Mn2ClI5 (Amm2)

This crystal was derived from V2ClI5 (Amm2) by replacing V by Mn.

Method
VASP relaxed the cell in r2SCAN+rVV10, with PBE PAW potentials (Cl, Mn_pv, I), a 500 eV cutoff, Gaussian smearing of 0.1 eV. A copy was also relaxed with rev-vdW-DF2 (VASP).

Computing times, on virtual CPUs of a shared Intel Xeon server
Method | k-points | One run
r2SCAN+rVV10 (VASP) | 5×6×6 | not given
rev-vdW-DF2 (VASP) | 5×6×6 | not given
HSE06 (VASP) | 3×3×3 | not given
PBEsol+DMFT (w2dynamics) | 6×6×6 | 8.3 min on 8 CPUs
One run is the wall time to compute the 8-atom cell from scratch, at fixed geometry with those k-points, plus any analysis of its bands, orbitals and charges, which differs between methods. DMFT's k-points and times are for primitive cells, which can have fewer atoms, and one run covers its bands and all the iterations of its loop.

A machine-learned potential finds that this structure, once disturbed, distorts and gains at least 9 meV per atom. The formation energy's elemental references include the I2 molecule and antiferromagnetic fcc Mn. The density of states is a broadened average over interpolated bands, and can be 20% or more from the value at the Fermi level itself. The spins were started parallel, and another order may lie lower.

Structure
{"space_group": "Amm2 (No. 38)", "abc_angstrom": [6.563, 11.978, 6.746], "angles": [90, 90, 90], "sites": [["Cl", "2b", 0.5, 0, 0.7284], ["Mn", "4c", 0.2558, 0, 0.9955], ["I", "2a", 0, 0, 0.3212], ["I", "4d", 0, 0.3409, 0.3258], ["I", "4e", 0.5, 0.1611, 0.1767]]}

Properties
Method | Formation energy (eV/atom) | Spin moment per atom (μB) | Volume per atom (Å³) | Density of states at E_F (states/eV per atom)
r2SCAN+rVV10 | −0.913 | 1.00 | 33.15 | 0.65
rev-vdW-DF2 | −0.684 | 1.00 | 32.19 | 0.66

It has no band gap in r2SCAN+rVV10, and the states at the Fermi level are mainly I p and Mn d. Dynamical mean-field theory (PBEsol+DMFT in w2dynamics; U = 6.8 eV and J = 0.76 eV on Mn d; a static U of 4 eV on Cl p and 3 eV on I p) describes the paramagnet at 600 K. Such results depend on U and J, and some true Mott insulators stay metals. The paramagnet is a bad metal, in which d electrons of Mn scatter too strongly to form quasiparticles, so it has no mass enhancement. It has unscreened d moments of up to 4.3 μB.